Relaxed structures: Zr3AlC2

In Zr3AlC2, one Zr atom in 24 (3-fold site) was replaced by Ti, Hf or Ta. All runs used one cell of 48 atoms, in which the atoms and the lattice relaxed.

Zr3AlC2 (P63/mmc), relaxed in r2SCAN:
{"group": "P6_3/mmc", "cell": {"a": 3.335, "c": 19.939}, "sites": [["Al", "2b", 0, 0, 0.25], ["C", "4f", "1/3", "2/3", 0.071], ["Zr", "2a", 0, 0, 0], ["Zr", "4f", "1/3", "2/3", 0.6304]]}

Zr3AlC2 (P63/mmc), relaxed in r2SCAN+SOC:
{"group": "P6_3/mmc", "cell": {"a": 3.335, "c": 19.937}, "sites": [["Al", "2b", 0, 0, 0.25], ["C", "4f", "1/3", "2/3", 0.5709], ["Zr", "2a", 0, 0, 0], ["Zr", "4f", "1/3", "2/3", 0.1304]]}

Zr3AlC2 (P63/mmc), relaxed in HSE06:
{"group": "P6_3/mmc", "cell": {"a": 3.322, "c": 19.883}, "sites": [["Al", "2b", 0, 0, 0.25], ["C", "4f", "1/3", "2/3", 0.0708], ["Zr", "2a", 0, 0, 0], ["Zr", "4f", "1/3", "2/3", 0.6299]]}

Zr3AlC2 (P63/mmc), relaxed in HISS:
{"group": "P6_3/mmc", "cell": {"a": 3.317, "c": 19.863}, "sites": [["Al", "2b", 0, 0, 0.25], ["C", "4f", "1/3", "2/3", 0.0708], ["Zr", "2a", 0, 0, 0], ["Zr", "4f", "1/3", "2/3", 0.6299]]}

Ti substituting for Zr (3-fold site) in Zr3AlC2 (P63/mmc), 1 in 24, relaxed in r2SCAN:
{"group": "P3m1", "cell": {"a": 6.654, "c": 19.856}, "sites": [["Al", "1b", "1/3", "2/3", 0.25], ["Al", "1b", "1/3", "2/3", 0.7503], ["Al", "3d", 0.2954, 0.1477, 0.2474], ["Al", "3d", 0.3328, 0.1664, 0.7504], ["C", "1a", 0, 0, 0.5702], ["C", "1a", 0, 0, 0.9302], ["C", "1c", "2/3", "1/3", 0.0735], ["C", "1c", "2/3", "1/3", 0.4264], ["C", "3d", 0.0004, 0.5002, 0.9305], ["C", "3d", 0.1633, 0.3267, 0.0732], ["C", "3d", 0.1676, 0.3353, 0.4282], ["C", "3d", 0.5001, 0.0002, 0.5704], ["Ti", "1a", 0, 0, 0.1244], ["Zr", "1a", 0, 0, 0.3706], ["Zr", "1b", "1/3", "2/3", 0.0018], ["Zr", "1b", "1/3", "2/3", 0.4988], ["Zr", "1c", "2/3", "1/3", 0.6302], ["Zr", "1c", "2/3", "1/3", 0.8705], ["Zr", "3d", 0.0004, 0.5002, 0.1326], ["Zr", "3d", 0.0009, 0.5004, 0.367], ["Zr", "3d", 0.1666, 0.3332, 0.6302], ["Zr", "3d", 0.1667, 0.3335, 0.8705], ["Zr", "3d", 0.3332, 0.1666, 0.0015], ["Zr", "3d", 0.3342, 0.1671, 0.4991]]}

Ti substituting for Zr (3-fold site) in Zr3AlC2 (P63/mmc), 1 in 24, relaxed in PBEsol:
{"group": "P3m1", "cell": {"a": 6.599, "c": 19.725}, "sites": [["Al", "1b", "1/3", "2/3", 0.2501], ["Al", "1b", "1/3", "2/3", 0.7503], ["Al", "3d", 0.3025, 0.1512, 0.2474], ["Al", "3d", 0.3336, 0.1668, 0.7504], ["C", "1a", 0, 0, 0.5701], ["C", "1a", 0, 0, 0.9303], ["C", "1c", "2/3", "1/3", 0.0729], ["C", "1c", "2/3", "1/3", 0.4271], ["C", "3d", 0.0004, 0.5002, 0.9307], ["C", "3d", 0.1633, 0.3266, 0.0731], ["C", "3d", 0.1675, 0.335, 0.4284], ["C", "3d", 0.5, 0.0001, 0.5702], ["Ti", "1a", 0, 0, 0.1244], ["Zr", "1a", 0, 0, 0.3704], ["Zr", "1b", "1/3", "2/3", 0.0018], ["Zr", "1b", "1/3", "2/3", 0.499], ["Zr", "1c", "2/3", "1/3", 0.6299], ["Zr", "1c", "2/3", "1/3", 0.8708], ["Zr", "3d", 0.0001, 0.5, 0.132], ["Zr", "3d", 0.0005, 0.5003, 0.3676], ["Zr", "3d", 0.1666, 0.3333, 0.6299], ["Zr", "3d", 0.1668, 0.3336, 0.8708], ["Zr", "3d", 0.333, 0.1665, 0.0014], ["Zr", "3d", 0.334, 0.167, 0.4992]]}

Ti substituting for Zr (3-fold site) in Zr3AlC2 (P63/mmc), 1 in 24, relaxed in HSE06:
{"group": "P3m1", "cell": {"a": 6.627, "c": 19.81}, "sites": [["Al", "1b", "1/3", "2/3", 0.25], ["Al", "1b", "1/3", "2/3", 0.7503], ["Al", "3d", 0.302, 0.151, 0.2475], ["Al", "3d", 0.334, 0.167, 0.7504], ["C", "1a", 0, 0, 0.5702], ["C", "1a", 0, 0, 0.9302], ["C", "1c", "2/3", "1/3", 0.073], ["C", "1c", "2/3", "1/3", 0.427], ["C", "3d", 0.0005, 0.5003, 0.9306], ["C", "3d", 0.1629, 0.3258, 0.0732], ["C", "3d", 0.1675, 0.3349, 0.4283], ["C", "3d", 0.5, 0.0001, 0.5703], ["Ti", "1a", 0, 0, 0.1242], ["Zr", "1a", 0, 0, 0.3706], ["Zr", "1b", "1/3", "2/3", 0.0017], ["Zr", "1b", "1/3", "2/3", 0.499], ["Zr", "1c", "2/3", "1/3", 0.6297], ["Zr", "1c", "2/3", "1/3", 0.871], ["Zr", "3d", 0.0007, 0.5004, 0.3678], ["Zr", "3d", 0.1666, 0.3332, 0.6297], ["Zr", "3d", 0.1668, 0.3336, 0.8709], ["Zr", "3d", 0.3331, 0.1666, 0.0013], ["Zr", "3d", 0.334, 0.167, 0.4992], ["Zr", "3d", 0.5, 0, 0.1319]]}

Ti substituting for Zr (3-fold site) in Zr3AlC2 (P63/mmc), 1 in 24, relaxed in HISS:
{"group": "P3m1", "cell": {"a": 6.617, "c": 19.789}, "sites": [["Al", "1b", "1/3", "2/3", 0.25], ["Al", "1b", "1/3", "2/3", 0.7503], ["Al", "3d", 0.3016, 0.1508, 0.2475], ["Al", "3d", 0.3341, 0.167, 0.7504], ["C", "1a", 0, 0, 0.5701], ["C", "1a", 0, 0, 0.9302], ["C", "1c", "2/3", "1/3", 0.073], ["C", "1c", "2/3", "1/3", 0.427], ["C", "3d", 0.0006, 0.5003, 0.9306], ["C", "3d", 0.1626, 0.3253, 0.0733], ["C", "3d", 0.1675, 0.3349, 0.4283], ["C", "3d", 0.5, 0.0001, 0.5703], ["Ti", "1a", 0, 0, 0.1241], ["Zr", "1a", 0, 0, 0.3705], ["Zr", "1b", "1/3", "2/3", 0.0016], ["Zr", "1b", "1/3", "2/3", 0.499], ["Zr", "1c", "2/3", "1/3", 0.6297], ["Zr", "1c", "2/3", "1/3", 0.8709], ["Zr", "3d", 0.0008, 0.5004, 0.3678], ["Zr", "3d", 0.1666, 0.3332, 0.6298], ["Zr", "3d", 0.1668, 0.3336, 0.8708], ["Zr", "3d", 0.3332, 0.1666, 0.0013], ["Zr", "3d", 0.334, 0.167, 0.4992], ["Zr", "3d", 0.5001, 0.0001, 0.1319]]}

Hf substituting for Zr (3-fold site) in Zr3AlC2 (P63/mmc), 1 in 24, relaxed in r2SCAN:
{"group": "P3m1", "cell": {"a": 6.666, "c": 19.92}, "sites": [["Al", "1b", "1/3", "2/3", 0.25], ["Al", "1b", "1/3", "2/3", 0.7501], ["Al", "3d", 0.316, 0.158, 0.2495], ["Al", "3d", 0.3319, 0.1659, 0.7501], ["C", "1a", 0, 0, 0.5707], ["C", "1a", 0, 0, 0.9293], ["C", "1c", "2/3", "1/3", 0.0718], ["C", "1c", "2/3", "1/3", 0.4281], ["C", "3d", 0.166, 0.332, 0.0714], ["C", "3d", 0.1671, 0.3342, 0.429], ["C", "3d", 0.5, 0, 0.9293], ["C", "3d", 0.5001, 0.0001, 0.5708], ["Hf", "1a", 0, 0, 0.1287], ["Zr", "1a", 0, 0, 0.3705], ["Zr", "1b", "1/3", "2/3", 0.0005], ["Zr", "1b", "1/3", "2/3", 0.4997], ["Zr", "1c", "2/3", "1/3", 0.6304], ["Zr", "1c", "2/3", "1/3", 0.8697], ["Zr", "3d", 0.0002, 0.5001, 0.1311], ["Zr", "3d", 0.0004, 0.5002, 0.3688], ["Zr", "3d", 0.1666, 0.3333, 0.6303], ["Zr", "3d", 0.1667, 0.3334, 0.8698], ["Zr", "3d", 0.3337, 0.1669, 0.0002], ["Zr", "3d", 0.3338, 0.1669, 0.4998]]}

Hf substituting for Zr (3-fold site) in Zr3AlC2 (P63/mmc), 1 in 24, relaxed in PBEsol:
{"group": "P3m1", "cell": {"a": 6.612, "c": 19.783}, "sites": [["Al", "1b", "1/3", "2/3", 0.25], ["Al", "1b", "1/3", "2/3", 0.7501], ["Al", "3d", 0.3239, 0.162, 0.2496], ["Al", "3d", 0.3328, 0.1664, 0.7501], ["C", "1a", 0, 0, 0.5706], ["C", "1a", 0, 0, 0.9294], ["C", "1c", "2/3", "1/3", 0.0712], ["C", "1c", "2/3", "1/3", 0.4287], ["C", "3d", 0, 0.5, 0.9295], ["C", "3d", 0.166, 0.332, 0.0713], ["C", "3d", 0.1669, 0.3338, 0.4291], ["C", "3d", 0.5, 0.0001, 0.5706], ["Hf", "1a", 0, 0, 0.129], ["Zr", "1a", 0, 0, 0.3703], ["Zr", "1b", "1/3", "2/3", 0.0005], ["Zr", "1b", "1/3", "2/3", 0.4998], ["Zr", "1c", "2/3", "1/3", 0.6301], ["Zr", "1c", "2/3", "1/3", 0.87], ["Zr", "3d", 0.0002, 0.5001, 0.3694], ["Zr", "3d", 0.1667, 0.3333, 0.63], ["Zr", "3d", 0.1667, 0.3334, 0.8701], ["Zr", "3d", 0.3335, 0.1668, 0.0001], ["Zr", "3d", 0.3336, 0.1668, 0.4998], ["Zr", "3d", 0.5, 0.0001, 0.1305]]}

Hf substituting for Zr (3-fold site) in Zr3AlC2 (P63/mmc), 1 in 24, relaxed in HSE06:
{"group": "P3m1", "cell": {"a": 6.641, "c": 19.874}, "sites": [["Al", "1b", "1/3", "2/3", 0.25], ["Al", "1b", "1/3", "2/3", 0.7501], ["Al", "3d", 0.3255, 0.1628, 0.2497], ["Al", "3d", 0.3333, 0.1666, 0.7501], ["C", "1a", 0, 0, 0.5707], ["C", "1a", 0, 0, 0.9293], ["C", "1c", "2/3", "1/3", 0.0712], ["C", "1c", "2/3", "1/3", 0.4287], ["C", "3d", 0.0001, 0.5, 0.9294], ["C", "3d", 0.1662, 0.3323, 0.0712], ["C", "3d", 0.1669, 0.3337, 0.4291], ["C", "3d", 0.5, 0, 0.5708], ["Hf", "1a", 0, 0, 0.1291], ["Zr", "1a", 0, 0, 0.3704], ["Zr", "1b", "1/3", "2/3", 0.0003], ["Zr", "1b", "1/3", "2/3", 0.4998], ["Zr", "1c", "2/3", "1/3", 0.6299], ["Zr", "1c", "2/3", "1/3", 0.8702], ["Zr", "3d", 0.0002, 0.5001, 0.3697], ["Zr", "3d", 0.1667, 0.3333, 0.6298], ["Zr", "3d", 0.1667, 0.3333, 0.8702], ["Zr", "3d", 0.3335, 0.1667, 0.0001], ["Zr", "3d", 0.3335, 0.1668, 0.4998], ["Zr", "3d", 0.5, 0, 0.1302]]}

Hf substituting for Zr (3-fold site) in Zr3AlC2 (P63/mmc), 1 in 24, relaxed in HISS:
{"group": "P3m1", "cell": {"a": 6.632, "c": 19.854}, "sites": [["Al", "1b", "1/3", "2/3", 0.25], ["Al", "1b", "1/3", "2/3", 0.7501], ["Al", "3d", 0.3249, 0.1624, 0.2497], ["Al", "3d", 0.3337, 0.1669, 0.7501], ["C", "1a", 0, 0, 0.5707], ["C", "1a", 0, 0, 0.9294], ["C", "1c", "2/3", "1/3", 0.0713], ["C", "1c", "2/3", "1/3", 0.4287], ["C", "3d", 0.0001, 0.5001, 0.9294], ["C", "3d", 0.1661, 0.3323, 0.0712], ["C", "3d", 0.1669, 0.3337, 0.4291], ["C", "3d", 0.5, 0, 0.5707], ["Hf", "1a", 0, 0, 0.1291], ["Zr", "1a", 0, 0, 0.3704], ["Zr", "1b", "1/3", "2/3", 0.0003], ["Zr", "1b", "1/3", "2/3", 0.4998], ["Zr", "1c", "2/3", "1/3", 0.6299], ["Zr", "1c", "2/3", "1/3", 0.8702], ["Zr", "3d", 0.0002, 0.5001, 0.3696], ["Zr", "3d", 0.1667, 0.3333, 0.6299], ["Zr", "3d", 0.1667, 0.3333, 0.8702], ["Zr", "3d", 0.3335, 0.1667, 0.0001], ["Zr", "3d", 0.3335, 0.1668, 0.4998], ["Zr", "3d", 0.5, 0, 0.1303]]}

Ta substituting for Zr (3-fold site) in Zr3AlC2 (P63/mmc), 1 in 24, relaxed in r2SCAN:
{"group": "P3m1", "cell": {"a": 6.659, "c": 19.822}, "sites": [["Al", "1b", "1/3", "2/3", 0.2501], ["Al", "1b", "1/3", "2/3", 0.7503], ["Al", "3d", 0.2951, 0.1476, 0.2471], ["Al", "3d", 0.3321, 0.1661, 0.7503], ["C", "1a", 0, 0, 0.57], ["C", "1a", 0, 0, 0.93], ["C", "1c", "2/3", "1/3", 0.0734], ["C", "1c", "2/3", "1/3", 0.4259], ["C", "3d", 0.0002, 0.5001, 0.9306], ["C", "3d", 0.1629, 0.3257, 0.0733], ["C", "3d", 0.1676, 0.3353, 0.4279], ["C", "3d", 0.5001, 0.0003, 0.5702], ["Ta", "1a", 0, 0, 0.1259], ["Zr", "1a", 0, 0, 0.3705], ["Zr", "1b", "1/3", "2/3", 0.0026], ["Zr", "1b", "1/3", "2/3", 0.4986], ["Zr", "1c", "2/3", "1/3", 0.6302], ["Zr", "1c", "2/3", "1/3", 0.8704], ["Zr", "3d", 0.001, 0.5005, 0.3666], ["Zr", "3d", 0.1666, 0.3332, 0.63], ["Zr", "3d", 0.167, 0.334, 0.8706], ["Zr", "3d", 0.3342, 0.1671, 0.499], ["Zr", "3d", 0.3343, 0.1671, 0.0013], ["Zr", "3d", 0.5005, 0.0009, 0.1336]]}

Ta substituting for Zr (3-fold site) in Zr3AlC2 (P63/mmc), 1 in 24, relaxed in PBEsol:
{"group": "P3m1", "cell": {"a": 6.604, "c": 19.693}, "sites": [["Al", "1b", "1/3", "2/3", 0.2501], ["Al", "1b", "1/3", "2/3", 0.7503], ["Al", "3d", 0.3022, 0.1511, 0.2473], ["Al", "3d", 0.3323, 0.1662, 0.7503], ["C", "1a", 0, 0, 0.5699], ["C", "1a", 0, 0, 0.9301], ["C", "1c", "2/3", "1/3", 0.0728], ["C", "1c", "2/3", "1/3", 0.4266], ["C", "3d", 0.0002, 0.5001, 0.9307], ["C", "3d", 0.1631, 0.3263, 0.0731], ["C", "3d", 0.1675, 0.335, 0.4281], ["C", "3d", 0.5001, 0.0002, 0.5701], ["Ta", "1a", 0, 0, 0.1261], ["Zr", "1a", 0, 0, 0.3703], ["Zr", "1b", "1/3", "2/3", 0.0025], ["Zr", "1b", "1/3", "2/3", 0.4988], ["Zr", "1c", "2/3", "1/3", 0.6299], ["Zr", "1c", "2/3", "1/3", 0.8707], ["Zr", "3d", 0.0005, 0.5003, 0.3672], ["Zr", "3d", 0.1666, 0.3333, 0.6298], ["Zr", "3d", 0.167, 0.334, 0.8709], ["Zr", "3d", 0.334, 0.167, 0.499], ["Zr", "3d", 0.3341, 0.167, 0.0013], ["Zr", "3d", 0.5005, 0.001, 0.1329]]}

Ta substituting for Zr (3-fold site) in Zr3AlC2 (P63/mmc), 1 in 24, relaxed in r2SCAN+SOC:
{"group": "P3m1", "cell": {"a": 6.658, "c": 19.82}, "sites": [["Al", "1b", "1/3", "2/3", 0.2501], ["Al", "1b", "1/3", "2/3", 0.7503], ["Al", "3d", 0.295, 0.1475, 0.2471], ["Al", "3d", 0.3314, 0.1657, 0.7503], ["C", "1a", 0, 0, 0.57], ["C", "1a", 0, 0, 0.93], ["C", "1c", "2/3", "1/3", 0.0734], ["C", "1c", "2/3", "1/3", 0.4259], ["C", "3d", 0.0001, 0.5001, 0.9306], ["C", "3d", 0.1628, 0.3257, 0.0734], ["C", "3d", 0.1677, 0.3353, 0.4279], ["C", "3d", 0.5002, 0.0003, 0.5702], ["Ta", "1a", 0, 0, 0.1259], ["Zr", "1a", 0, 0, 0.3705], ["Zr", "1b", "1/3", "2/3", 0.0026], ["Zr", "1b", "1/3", "2/3", 0.4986], ["Zr", "1c", "2/3", "1/3", 0.6303], ["Zr", "1c", "2/3", "1/3", 0.8703], ["Zr", "3d", 0.001, 0.5005, 0.3666], ["Zr", "3d", 0.1666, 0.3333, 0.63], ["Zr", "3d", 0.167, 0.334, 0.8706], ["Zr", "3d", 0.3343, 0.1671, 0.499], ["Zr", "3d", 0.3343, 0.1671, 0.0013], ["Zr", "3d", 0.5005, 0.0009, 0.1336]]}

Ta substituting for Zr (3-fold site) in Zr3AlC2 (P63/mmc), 1 in 24, relaxed in HSE06:
{"group": "P3m1", "cell": {"a": 6.632, "c": 19.777}, "sites": [["Al", "1b", "1/3", "2/3", 0.2501], ["Al", "1b", "1/3", "2/3", 0.7502], ["Al", "3d", 0.3016, 0.1508, 0.2472], ["Al", "3d", 0.3322, 0.1661, 0.7503], ["C", "1a", 0, 0, 0.57], ["C", "1a", 0, 0, 0.9299], ["C", "1c", "2/3", "1/3", 0.0728], ["C", "1c", "2/3", "1/3", 0.4265], ["C", "3d", 0.0001, 0.5001, 0.9306], ["C", "3d", 0.1629, 0.3259, 0.0731], ["C", "3d", 0.1674, 0.3349, 0.428], ["C", "3d", 0.5001, 0.0002, 0.5702], ["Ta", "1a", 0, 0, 0.1259], ["Zr", "1a", 0, 0, 0.3705], ["Zr", "1b", "1/3", "2/3", 0.0025], ["Zr", "1b", "1/3", "2/3", 0.4988], ["Zr", "1c", "2/3", "1/3", 0.6297], ["Zr", "1c", "2/3", "1/3", 0.8709], ["Zr", "3d", 0.0008, 0.5004, 0.3675], ["Zr", "3d", 0.1666, 0.3333, 0.6296], ["Zr", "3d", 0.1671, 0.3341, 0.8711], ["Zr", "3d", 0.334, 0.167, 0.499], ["Zr", "3d", 0.3341, 0.167, 0.0013], ["Zr", "3d", 0.5005, 0.0011, 0.1328]]}

Ta substituting for Zr (3-fold site) in Zr3AlC2 (P63/mmc), 1 in 24, relaxed in HISS:
{"group": "P3m1", "cell": {"a": 6.622, "c": 19.755}, "sites": [["Al", "1b", "1/3", "2/3", 0.2501], ["Al", "1b", "1/3", "2/3", 0.7502], ["Al", "3d", 0.3015, 0.1508, 0.2472], ["Al", "3d", 0.3322, 0.1661, 0.7503], ["C", "1a", 0, 0, 0.57], ["C", "1a", 0, 0, 0.9299], ["C", "1c", "2/3", "1/3", 0.0728], ["C", "1c", "2/3", "1/3", 0.4265], ["C", "3d", 0.0001, 0.5, 0.9306], ["C", "3d", 0.1627, 0.3255, 0.0731], ["C", "3d", 0.1674, 0.3348, 0.4281], ["C", "3d", 0.5001, 0.0003, 0.5701], ["Ta", "1a", 0, 0, 0.1259], ["Zr", "1a", 0, 0, 0.3705], ["Zr", "1b", "1/3", "2/3", 0.0025], ["Zr", "1b", "1/3", "2/3", 0.4989], ["Zr", "1c", "2/3", "1/3", 0.6298], ["Zr", "1c", "2/3", "1/3", 0.8708], ["Zr", "3d", 0.0009, 0.5004, 0.3674], ["Zr", "3d", 0.1666, 0.3333, 0.6296], ["Zr", "3d", 0.1671, 0.3342, 0.8711], ["Zr", "3d", 0.334, 0.167, 0.499], ["Zr", "3d", 0.3341, 0.1671, 0.0013], ["Zr", "3d", 0.5005, 0.0011, 0.1328]]}
